Relaxed structures: In3GaP3Sb

In In3GaP3Sb, every Sb atom was replaced by As or Bi. Each began in the structure of In3GaP3Sb, and the atoms and the lattice relaxed within its symmetry.

In3GaP3Sb (Cm), relaxed in r2SCAN+D3(BJ)-ATM+SOC:
{"group": "Cm", "cell": {"a": 13.88, "b": 4.184, "c": 7.288, "beta": 99.81}, "sites": [["Ga", "2a", 0.4968, 0.5, 0.9993], ["In", "2a", 0.0141, 0.5, 0.5056], ["In", "2a", 0.2385, 0.5, 0.2182], ["In", "2a", 0.2499, 0, 0.7743], ["P", "2a", 0.0526, 0.5, 0.1643], ["P", "2a", 0.0637, 0, 0.7121], ["P", "2a", 0.3231, 0.5, 0.939], ["Sb", "2a", 0.3112, 0, 0.4372]]}

In3GaP3Sb (Cm), relaxed in HSE06:
{"group": "Cm", "cell": {"a": 13.929, "b": 4.199, "c": 7.312, "beta": 99.8}, "sites": [["Ga", "2a", 0.4968, 0.5, 0.9987], ["In", "2a", 0.0136, 0.5, 0.5052], ["In", "2a", 0.2391, 0.5, 0.2199], ["In", "2a", 0.25, 0, 0.7741], ["P", "2a", 0.0532, 0.5, 0.1651], ["P", "2a", 0.0638, 0, 0.7104], ["P", "2a", 0.3223, 0.5, 0.9392], ["Sb", "2a", 0.3112, 0, 0.4373]]}

In3GaP3Bi (Cm), relaxed in r2SCAN+D3(BJ)-ATM+SOC:
{"group": "Cm", "cell": {"a": 13.992, "b": 4.195, "c": 7.365, "beta": 99.61}, "sites": [["Bi", "2a", 0.3123, 0, 0.4385], ["Ga", "2a", 0.4963, 0.5, 0.9995], ["In", "2a", 0.0186, 0.5, 0.507], ["In", "2a", 0.2356, 0.5, 0.2104], ["In", "2a", 0.2488, 0, 0.7791], ["P", "2a", 0.0513, 0.5, 0.1628], ["P", "2a", 0.064, 0, 0.7143], ["P", "2a", 0.3233, 0.5, 0.9383]]}

In3GaP3Bi (Cm), relaxed in HSE06:
{"group": "Cm", "cell": {"a": 14.032, "b": 4.218, "c": 7.384, "beta": 99.64}, "sites": [["Bi", "2a", 0.312, 0, 0.4382], ["Ga", "2a", 0.4961, 0.5, 0.999], ["In", "2a", 0.0176, 0.5, 0.5068], ["In", "2a", 0.2364, 0.5, 0.2124], ["In", "2a", 0.2491, 0, 0.7785], ["P", "2a", 0.0521, 0.5, 0.1638], ["P", "2a", 0.0643, 0, 0.7128], ["P", "2a", 0.3224, 0.5, 0.9384]]}

In3GaP3As (Cm), held on the lattice of In3GaP3Sb, relaxed in HSE06:
{"group": "Cm", "cell": {"a": 13.926, "b": 4.202, "c": 7.309, "beta": 99.81}, "sites": [["As", "2a", 0.3102, 0, 0.4369], ["Ga", "2a", 0.4988, 0.5, 0.9983], ["In", "2a", 0.0042, 0.5, 0.5018], ["In", "2a", 0.2453, 0.5, 0.2371], ["In", "2a", 0.2516, 0, 0.7617], ["P", "2a", 0.0557, 0.5, 0.1691], ["P", "2a", 0.0621, 0, 0.7045], ["P", "2a", 0.3221, 0.5, 0.9407]]}
